Relaxed structures: Ga3AlPAs3

One point defect at a time was put into Ga3AlPAs3: P-on-Al antisite; Ga-on-P antisite. The perfect cell has 32 atoms. Its lattice was held, and the atoms relaxed.

Ga3AlPAs3 (Pmm2), relaxed in WC (GPAW):
{"group": "Pmm2", "cell": {"a": 3.988, "b": 7.979, "c": 5.62}, "sites": [["Al", "1d", 0.5, 0.5, 0.5141], ["As", "1a", 0, 0, 0.7496], ["As", "2h", 0.5, 0.2548, 0.2508], ["Ga", "1c", 0.5, 0, 0.4948], ["Ga", "2g", 0, 0.2561, 0.9958], ["P", "1b", 0, 0.5, 0.7482]]}

A neutral P-on-Al antisite in Ga3AlPAs3 (Pmm2), 32-atom cell, relaxed in r2SCAN (our DFT code):
{"group": "Fmm2", "cell": {"a": 15.899, "b": 15.899, "c": 11.216}, "sites": [["Al", "4a", 0, 0, 0.8793], ["Al", "8c", 0, 0.2456, 0.881], ["As", "8d", 0.1209, 0, 0.25], ["As", "8d", 0.1237, 0, 0.7473], ["As", "16e", 0.1234, 0.2497, 0.7507], ["As", "16e", 0.2494, 0.1249, 0.0002], ["Ga", "8b", 0.25, 0.25, 0.3732], ["Ga", "8d", 0.2498, 0, 0.3735], ["Ga", "16e", 0.1206, 0.126, 0.123], ["Ga", "16e", 0.122, 0.1263, 0.6214], ["P", "4a", 0, 0, 0.3868], ["P", "8c", 0, 0.1224, 0.9993], ["P", "8c", 0, 0.1353, 0.502]]}

A neutral P-on-Al antisite in Ga3AlPAs3 (Pmm2), 32-atom cell, relaxed in PBEsol (our DFT code):
{"group": "Fmm2", "cell": {"a": 15.879, "b": 15.882, "c": 11.192}, "sites": [["Al", "4a", 0, 0, 0.8796], ["Al", "8c", 0, 0.2459, 0.8814], ["As", "8d", 0.1208, 0, 0.2504], ["As", "8d", 0.1238, 0, 0.7474], ["As", "16e", 0.1232, 0.2495, 0.7504], ["As", "16e", 0.2493, 0.1249, 0.0003], ["Ga", "8b", 0.25, 0.25, 0.3729], ["Ga", "8d", 0.2497, 0, 0.3736], ["Ga", "16e", 0.1205, 0.1259, 0.1232], ["Ga", "16e", 0.1219, 0.1259, 0.6212], ["P", "4a", 0, 0, 0.3876], ["P", "8c", 0, 0.1226, 0.9996], ["P", "8c", 0, 0.1334, 0.5009]]}

A neutral P-on-Al antisite in Ga3AlPAs3 (Pmm2), 32-atom cell, relaxed in WC (GPAW):
{"group": "Fmm2", "cell": {"a": 15.95, "b": 15.957, "c": 11.241}, "sites": [["Al", "4a", 0, 0, 0.3705], ["Al", "8d", 0.2456, 0, 0.3685], ["As", "8c", 0, 0.1203, 0.9989], ["As", "8c", 0, 0.1233, 0.5024], ["As", "16e", 0.1249, 0.2492, 0.2494], ["As", "16e", 0.2495, 0.1228, 0.4992], ["Ga", "8b", 0.25, 0.25, 0.3771], ["Ga", "8c", 0, 0.2498, 0.8765], ["Ga", "16e", 0.1259, 0.1205, 0.1266], ["Ga", "16e", 0.126, 0.1218, 0.6289], ["P", "4a", 0, 0, 0.8621], ["P", "8d", 0.1224, 0, 0.2515], ["P", "8d", 0.1336, 0, 0.7507]]}

A neutral Ga-on-P antisite in Ga3AlPAs3 (Pmm2), 32-atom cell, spin-polarized, relaxed in r2SCAN (our DFT code):
{"group": "Fmm2", "cell": {"a": 15.899, "b": 15.899, "c": 11.216}, "sites": [["Al", "8c", 0, 0.1218, 0.0037], ["Al", "8c", 0, 0.1339, 0.5117], ["As", "8b", 0.25, 0.25, 0.1247], ["As", "8d", 0.2436, 0, 0.1237], ["As", "16e", 0.1227, 0.1253, 0.3778], ["As", "16e", 0.1235, 0.1244, 0.8725], ["Ga", "4a", 0, 0, 0.6241], ["Ga", "8d", 0.1189, 0, 0.2511], ["Ga", "8d", 0.1288, 0, 0.7411], ["Ga", "16e", 0.1225, 0.2493, 0.2483], ["Ga", "16e", 0.2493, 0.1252, 0.9975], ["P", "4a", 0, 0, 0.1253], ["P", "8c", 0, 0.2428, 0.1272]]}

A neutral Ga-on-P antisite in Ga3AlPAs3 (Pmm2), 32-atom cell, spin-polarized, relaxed in PBEsol (our DFT code):
{"group": "Fmm2", "cell": {"a": 15.879, "b": 15.882, "c": 11.192}, "sites": [["Al", "8c", 0, 0.1216, 0.0036], ["Al", "8c", 0, 0.134, 0.5125], ["As", "8b", 0.25, 0.25, 0.1247], ["As", "8d", 0.2433, 0, 0.1236], ["As", "16e", 0.1225, 0.1253, 0.3779], ["As", "16e", 0.1235, 0.1242, 0.872], ["Ga", "4a", 0, 0, 0.6239], ["Ga", "8d", 0.1187, 0, 0.2514], ["Ga", "8d", 0.1288, 0, 0.7406], ["Ga", "16e", 0.1225, 0.2493, 0.2483], ["Ga", "16e", 0.2492, 0.1252, 0.9974], ["P", "4a", 0, 0, 0.1255], ["P", "8c", 0, 0.2424, 0.1276]]}

A neutral Ga-on-P antisite in Ga3AlPAs3 (Pmm2), 32-atom cell, spin-polarized, relaxed in WC (GPAW):
{"group": "Fmm2", "cell": {"a": 15.95, "b": 15.957, "c": 11.241}, "sites": [["Al", "8d", 0.1215, 0, 0.4964], ["Al", "8d", 0.1348, 0, 0.9876], ["As", "8b", 0.25, 0.25, 0.3751], ["As", "8c", 0, 0.2431, 0.3761], ["As", "16e", 0.1241, 0.123, 0.6277], ["As", "16e", 0.1253, 0.1221, 0.1215], ["Ga", "4a", 0, 0, 0.8773], ["Ga", "8c", 0, 0.1185, 0.2483], ["Ga", "8c", 0, 0.1285, 0.7597], ["Ga", "16e", 0.1252, 0.2491, 0.5027], ["Ga", "16e", 0.2492, 0.1225, 0.2515], ["P", "4a", 0, 0, 0.3757], ["P", "8d", 0.242, 0, 0.3734]]}
